Orthorhombic Ru2Ni4CoCu from first principles

Ru2Ni4CoCu was built from RuIr2Co (I-4m2) by replacing 50% of the Co by Cu in an ordered pattern, then replacing Ir by Ni.

The geometry is from PBEsol (our DFT code, 420 eV cutoff) under symmetry constraints. Single-point runs followed with r2SCAN (VASP). Values from the hybrid HSE06 (our DFT code) and the machine-learned potential MACE-MPA-0 follow a separate relaxation.

Computing times, on virtual CPUs of a shared AMD EPYC server
Method | k-points | One run
PBEsol (our DFT code) | 8×8×7 | 66 s on 1 CPU
r2SCAN (VASP) | 8×8×7 | not given
HSE06 (our DFT code) | 7×7×6 | 67 s on 6 CPUs
MACE-MPA-0 | n/a | under 1 s on 1 CPU
One run is the wall time to compute the 8-atom cell from scratch, at fixed geometry with those k-points, plus any analysis of its bands, orbitals and charges, which differs between methods.

The properties listed below are for a state with no moment on Co or Ni. HSE06 tends to make a metal's bands too wide and its moments too large, so a GGA is often nearer to measurement. The density of states is a broadened average over interpolated bands, and can be 20% or more from the value at the Fermi level itself.

data_Ru2Ni4CoCu
_symmetry_space_group_name_H-M 'C222'
_symmetry_Int_Tables_number 21
_cell_length_a 4.991
_cell_length_b 7.138
_cell_length_c 5.024
_cell_angle_alpha 90
_cell_angle_beta 90
_cell_angle_gamma 90
loop_
_atom_site_label
_atom_site_fract_x
_atom_site_fract_y
_atom_site_fract_z
Cu1 0 0 0
Co1 0 0.5 0.5
Ru1 0.25 0.25 0.2651
Ni1 0 0.5 0
Ni2 0 0 0.5
Ni3 0.25 0.75 0.2397

Property | PBEsol | HSE06 | MACE-MPA-0 | r2SCAN
Formation energy (eV/atom) | 0.143 | 0.410 | 0.139 | n/a
Volume per atom (Å³) | 11.19 | 11.24 | 11.90 | n/a
Bulk modulus (GPa) | 260 | n/a | 217 | n/a
Density of states at E_F (states/eV per atom) | 1.44 | 0.54 | n/a | 1.32
Shear modulus (GPa) | 115 | n/a | 103 | n/a
Debye temperature from elasticity (K) | 495 | n/a | 473 | n/a
Highest phonon at Γ (cm⁻¹) | 306 | n/a | 255 | n/a

It has no band gap in PBEsol, and the states at the Fermi level are mainly Ni d and Ru d. It has none in HSE06 either.

At 0 K, PBEsol finds no imaginary vibration at the zone centre. In PBEsol it is unstable against its elements.